Relaxed structures: Zn5S2SeTe2

Films of Zn5S2SeTe2 with (100) faces were cut to different thicknesses. Each has the bulk's composition, and bare surfaces. Indices refer to the conventional cell of the ordered crystal (I-4m2). The in-plane lattice was held at the bulk's, and all atoms relaxed.

Zn5S2SeTe2 (I-4m2), relaxed in HSE06:
{"group": "I-4m2", "cell": {"a": 4.094, "c": 28.641}, "sites": [["S", "4f", 0, 0.5, 0.6576], ["Se", "2c", 0, 0.5, 0.25], ["Te", "4f", 0, 0.5, 0.0566], ["Zn", "2b", 0, 0, 0.5], ["Zn", "4e", 0, 0, 0.1135], ["Zn", "4e", 0, 0, 0.2986]]}

Zn5S2SeTe2 (I-4m2), relaxed in r2SCAN+rVV10:
{"group": "I-4m2", "cell": {"a": 4.057, "c": 28.27}, "sites": [["S", "4f", 0, 0.5, 0.6578], ["Se", "2c", 0, 0.5, 0.25], ["Te", "4f", 0, 0.5, 0.0568], ["Zn", "2b", 0, 0, 0.5], ["Zn", "4e", 0, 0, 0.1139], ["Zn", "4e", 0, 0, 0.2986]]}

The (100) surface of Zn5S2SeTe2 (I-4m2), 4.0 Å film, relaxed in HSE06:
20
Lattice="4.0939 0 0 0 28.6421 0 0 0 15.022" pbc="T T F"
Se 0 7.006 5.706
Te 0 13.036 5.704
Te 0 0.805 5.756
Zn 2.047 5.97 6.456
Zn 2.047 11.739 6.556
Zn 0 3.07 6.997
Zn 2.047 0.03 7.107
Zn 0 8.939 7.096
S 0 24.154 7.274
S 0 18.338 7.448
S 2.047 4.016 7.574
S 2.047 9.832 7.748
Zn 0 14.351 7.915
Zn 2.047 23.26 7.926
Zn 2.047 17.391 8.025
Zn 0 26.06 8.466
Zn 0 20.291 8.566
Te 2.047 15.126 9.266
Se 2.047 21.327 9.316
Te 2.047 27.357 9.318

The (100) surface of Zn5S2SeTe2 (I-4m2), 4.0 Å film, relaxed in PBEsol:
20
Lattice="4.044 0 0 0 28.2612 0 0 0 15.022" pbc="T T F"
Te 0 12.716 5.71
Te 0 0.841 5.884
Se 0 6.956 6.019
Zn 2.022 11.525 6.705
Zn 2.022 5.915 6.764
S 0 23.892 6.952
Zn 2.022 0.017 7.204
Zn 0 3.035 7.201
S 0 18.083 7.196
Zn 0 8.869 7.408
Zn 2.022 23 7.614
S 2.022 3.952 7.826
Zn 0 14.148 7.818
Zn 2.022 17.166 7.821
S 2.022 9.762 8.07
Zn 0 20.045 8.258
Zn 0 25.655 8.317
Se 2.022 21.087 9.003
Te 2.022 14.972 9.138
Te 2.022 26.847 9.312

The (100) surface of Zn5S2SeTe2 (I-4m2), 4.0 Å film, relaxed in r2SCAN:
20
Lattice="4.0737 0 0 0 28.4277 0 0 0 15.022" pbc="T T F"
Te 0 12.89 5.645
Te 0 0.739 5.815
Se 0 6.995 6.041
Zn 2.037 11.671 6.599
Zn 2.037 5.935 6.73
Zn 0 2.982 7.072
S 0 24.103 7.069
Zn 2.037 28.413 7.175
Zn 0 8.972 7.345
S 0 18.117 7.351
S 2.037 3.903 7.671
Zn 2.037 23.186 7.676
Zn 0 14.199 7.847
Zn 2.037 17.195 7.95
S 2.037 9.889 7.953
Zn 0 20.149 8.292
Zn 0 25.884 8.423
Se 2.037 21.209 8.981
Te 2.037 14.953 9.207
Te 2.037 27.104 9.377

The (100) surface of Zn5S2SeTe2 (I-4m2), 4.0 Å film, relaxed in r2SCAN+rVV10:
20
Lattice="4.0568 0 0 0 28.2676 0 0 0 15.022" pbc="T T F"
Te 0 12.939 5.607
Te 0 0.642 5.735
Se 0 6.947 5.891
Zn 2.028 11.68 6.514
Zn 2.028 5.884 6.583
Zn 0 2.914 6.927
Zn 2.028 28.237 7.14
Zn 0 8.932 7.177
S 0 23.981 7.23
S 2.028 3.849 7.512
S 0 17.983 7.51
S 2.028 9.847 7.792
Zn 2.028 23.066 7.845
Zn 0 14.103 7.882
Zn 2.028 17.048 8.095
Zn 0 20.017 8.439
Zn 0 25.814 8.508
Se 2.028 21.08 9.131
Te 2.028 14.775 9.287
Te 2.028 27.073 9.414

The (100) surface of Zn5S2SeTe2 (I-4m2), 6.1 Å film, relaxed in HSE06:
30
Lattice="4.0939 0 0 0 28.6421 0 0 0 17.044" pbc="T T F"
Te 0 1.732 6.165
Te 0 12.63 6.196
Se 0 7.11 6.366
S 0 18.688 6.493
S 0 24.141 6.506
Zn 2.047 0.356 6.819
Zn 2.047 5.979 6.928
Zn 2.047 11.296 6.928
Zn 2.047 17.658 6.855
Zn 2.047 23.128 6.897
Zn 0 2.99 8.522
S 2.047 4.301 8.522
Zn 0 8.331 8.522
S 2.047 9.632 8.522
Zn 0 13.943 8.522
Te 2.047 15.631 8.522
Zn 0 19.877 8.522
Se 2.047 21.311 8.522
Zn 0 25.348 8.522
Te 2.047 27.031 8.522
Zn 2.047 5.979 10.115
Zn 2.047 11.296 10.116
Zn 2.047 23.128 10.147
Zn 2.047 0.356 10.225
Zn 2.047 17.658 10.189
S 0 24.141 10.538
S 0 18.688 10.551
Se 0 7.11 10.678
Te 0 12.63 10.847
Te 0 1.732 10.879

The (100) surface of Zn5S2SeTe2 (I-4m2), 6.1 Å film, relaxed in PBEsol:
30
Lattice="4.044 0 0 0 28.2612 0 0 0 17.044" pbc="T T F"
Te 0 1.724 6.18
Te 0 12.463 6.208
Se 0 7.026 6.37
S 0 18.447 6.498
S 0 23.833 6.509
Zn 2.022 0.368 6.873
Zn 2.022 17.431 6.908
Zn 2.022 22.835 6.945
Zn 2.022 5.912 6.975
Zn 2.022 11.152 6.976
Zn 0 2.937 8.522
S 2.022 4.228 8.522
Zn 0 8.199 8.522
S 2.022 9.481 8.522
Zn 0 13.726 8.522
Te 2.022 15.397 8.522
Zn 0 19.588 8.522
Se 2.022 21.009 8.522
Zn 0 24.991 8.522
Te 2.022 26.656 8.522
Zn 2.022 5.912 10.069
Zn 2.022 11.152 10.068
Zn 2.022 17.431 10.136
Zn 2.022 22.835 10.099
Zn 2.022 0.368 10.171
S 0 18.447 10.546
S 0 23.833 10.535
Se 0 7.026 10.674
Te 0 12.463 10.836
Te 0 1.724 10.864

The (100) surface of Zn5S2SeTe2 (I-4m2), 6.1 Å film, relaxed in r2SCAN:
30
Lattice="4.0737 0 0 0 28.4277 0 0 0 17.044" pbc="T T F"
Te 0 1.731 6.171
Te 0 12.52 6.202
Se 0 7.058 6.368
S 0 18.549 6.499
S 0 23.961 6.512
Zn 2.037 0.374 6.849
Zn 2.037 5.944 6.949
Zn 2.037 17.533 6.884
Zn 2.037 22.964 6.923
Zn 2.037 11.206 6.952
Zn 0 2.971 8.522
S 2.037 4.27 8.522
Zn 0 8.255 8.522
S 2.037 9.543 8.522
Zn 0 13.818 8.522
Te 2.037 15.5 8.522
Zn 0 19.72 8.522
Se 2.037 21.143 8.522
Zn 0 25.154 8.522
Te 2.037 26.828 8.522
Zn 2.037 5.944 10.095
Zn 2.037 11.206 10.092
Zn 2.037 22.964 10.121
Zn 2.037 0.374 10.194
Zn 2.037 17.533 10.16
S 0 18.549 10.545
S 0 23.961 10.532
Se 0 7.058 10.676
Te 0 12.52 10.842
Te 0 1.731 10.872

The (100) surface of Zn5S2SeTe2 (I-4m2), 6.1 Å film, relaxed in r2SCAN+rVV10:
30
Lattice="4.0568 0 0 0 28.2676 0 0 0 17.044" pbc="T T F"
Te 0 1.736 6.17
Te 0 12.45 6.201
Se 0 7.025 6.362
S 0 18.448 6.495
S 0 23.833 6.508
Zn 2.028 0.379 6.855
Zn 2.028 5.91 6.948
Zn 2.028 17.43 6.887
Zn 2.028 22.835 6.925
Zn 2.028 11.136 6.955
Zn 0 2.953 8.522
S 2.028 4.246 8.522
Zn 0 8.198 8.522
S 2.028 9.48 8.522
Zn 0 13.725 8.522
Te 2.028 15.404 8.522
Zn 0 19.601 8.522
Se 2.028 21.02 8.522
Zn 0 25.008 8.522
Te 2.028 26.679 8.522
Zn 2.028 5.91 10.096
Zn 2.028 11.136 10.089
Zn 2.028 22.835 10.119
Zn 2.028 0.379 10.189
Zn 2.028 17.43 10.157
S 0 18.448 10.549
S 0 23.833 10.536
Se 0 7.025 10.682
Te 0 12.45 10.843
Te 0 1.736 10.874

The (100) surface of Zn5S2SeTe2 (I-4m2), 8.1 Å film, relaxed in HSE06:
40
Lattice="4.0939 0 0 0 28.6421 0 0 0 19.0659" pbc="T T F"
S 0 18.69 6.031
Te 0 12.277 6.123
S 0 24.31 6.248
Te 0 1.967 6.407
Zn 2.047 17.696 6.477
Zn 2.047 23.308 6.666
Se 0 7.029 6.798
Zn 2.047 0.581 7.065
Zn 2.047 11.165 7.189
Zn 2.047 5.972 7.517
Zn 0 19.968 7.967
Zn 0 14.026 8.072
Te 2.047 15.684 8.136
Se 2.047 21.377 8.124
Zn 0 25.494 8.238
Te 2.047 27.12 8.566
Zn 0 3.043 8.814
Zn 0 8.399 8.812
S 2.047 9.683 8.932
S 2.047 4.31 9.1
S 0 18.631 9.966
S 0 24.004 10.134
Zn 2.047 17.365 10.252
Zn 2.047 22.72 10.254
Te 0 12.799 10.5
Zn 2.047 11.173 10.828
Te 0 1.363 10.93
Se 0 7.056 10.942
Zn 2.047 28.347 10.994
Zn 2.047 5.647 11.099
Zn 0 20.293 11.549
Zn 0 25.486 11.877
Zn 0 14.902 12.001
Se 2.047 21.35 12.268
Zn 0 8.987 12.4
Zn 0 3.375 12.588
Te 2.047 16.288 12.659
S 2.047 9.989 12.818
Te 2.047 26.598 12.943
S 2.047 4.369 13.035

The (100) surface of Zn5S2SeTe2 (I-4m2), 8.1 Å film, relaxed in PBEsol:
40
Lattice="4.044 0 0 0 28.2612 0 0 0 19.0659" pbc="T T F"
S 0 18.453 6.033
Te 0 12.095 6.142
S 0 24.017 6.265
Te 0 1.972 6.452
Zn 2.022 17.475 6.523
Zn 2.022 23.029 6.721
Se 0 6.931 6.823
Zn 2.022 0.6 7.136
Zn 2.022 11.016 7.24
Zn 2.022 5.897 7.583
Zn 0 19.691 7.967
Zn 0 13.817 8.081
Te 2.022 15.459 8.136
Se 2.022 21.087 8.127
Zn 0 25.148 8.259
Te 2.022 26.757 8.59
Zn 0 8.271 8.833
Zn 0 2.992 8.853
S 2.022 9.536 8.952
S 2.022 4.239 9.136
S 0 18.37 9.93
S 0 23.667 10.114
Zn 2.022 17.123 10.213
Zn 2.022 22.401 10.233
Te 0 12.627 10.476
Zn 2.022 11.017 10.807
Te 0 1.329 10.93
Se 0 6.956 10.939
Zn 2.022 27.947 10.985
Zn 2.022 5.56 11.099
Zn 0 20.028 11.483
Zn 0 25.147 11.826
Zn 0 14.731 11.93
Se 2.022 21.062 12.243
Zn 0 8.898 12.345
Zn 0 3.344 12.543
Te 2.022 16.102 12.614
S 2.022 9.886 12.801
Te 2.022 26.226 12.924
S 2.022 4.322 13.033

The (100) surface of Zn5S2SeTe2 (I-4m2), 8.1 Å film, relaxed in r2SCAN:
40
Lattice="4.0737 0 0 0 28.4277 0 0 0 19.0659" pbc="T T F"
S 0 18.559 6.031
Te 0 12.164 6.137
S 0 24.138 6.256
Te 0 1.975 6.433
Zn 2.037 17.581 6.498
Zn 2.037 23.151 6.692
Se 0 6.97 6.815
Zn 2.037 0.601 7.1
Zn 2.037 11.071 7.213
Zn 2.037 5.93 7.548
Zn 0 19.817 7.966
Zn 0 13.905 8.082
Te 2.037 15.558 8.124
Se 2.037 21.215 8.12
Zn 0 25.298 8.247
Te 2.037 26.916 8.564
Zn 0 3.017 8.842
Zn 0 8.325 8.825
S 2.037 9.598 8.943
S 2.037 4.276 9.12
S 0 18.489 9.946
S 0 23.812 10.123
Zn 2.037 17.231 10.224
Zn 2.037 22.539 10.241
Te 0 12.703 10.502
Zn 2.037 11.084 10.819
Te 0 1.344 10.942
Se 0 7.001 10.946
Zn 2.037 28.119 10.984
Zn 2.037 5.603 11.1
Zn 0 20.143 11.518
Zn 0 25.285 11.853
Zn 0 14.815 11.966
Se 2.037 21.184 12.251
Zn 0 8.938 12.374
Zn 0 3.367 12.568
Te 2.037 16.189 12.633
S 2.037 9.924 12.81
Te 2.037 26.378 12.929
S 2.037 4.345 13.035

The (100) surface of Zn5S2SeTe2 (I-4m2), 8.1 Å film, relaxed in r2SCAN+rVV10:
40
Lattice="4.0568 0 0 0 28.2676 0 0 0 19.0659" pbc="T T F"
S 0 18.458 6.035
Te 0 12.095 6.141
S 0 24.002 6.251
Te 0 1.978 6.427
Zn 2.028 17.481 6.513
Zn 2.028 23.018 6.7
Se 0 6.938 6.805
Zn 2.028 0.606 7.107
Zn 2.028 11.009 7.225
Zn 2.028 5.898 7.547
Zn 0 19.7 7.973
Zn 0 13.818 8.092
Te 2.028 15.467 8.139
Se 2.028 21.092 8.132
Zn 0 25.15 8.242
Te 2.028 26.765 8.565
Zn 0 2.998 8.837
Zn 0 8.276 8.822
S 2.028 9.541 8.953
S 2.028 4.25 9.118
S 0 18.384 9.948
S 0 23.675 10.113
Zn 2.028 17.132 10.229
Zn 2.028 22.409 10.244
Te 0 12.631 10.501
Zn 2.028 11.017 10.823
Te 0 1.333 10.927
Se 0 6.958 10.934
Zn 2.028 27.952 10.974
Zn 2.028 5.566 11.092
Zn 0 20.032 11.519
Zn 0 25.143 11.841
Zn 0 14.74 11.959
Se 2.028 21.072 12.261
Zn 0 8.884 12.366
Zn 0 3.347 12.553
Te 2.028 16.112 12.639
S 2.028 9.869 12.815
Te 2.028 26.229 12.925
S 2.028 4.324 13.031
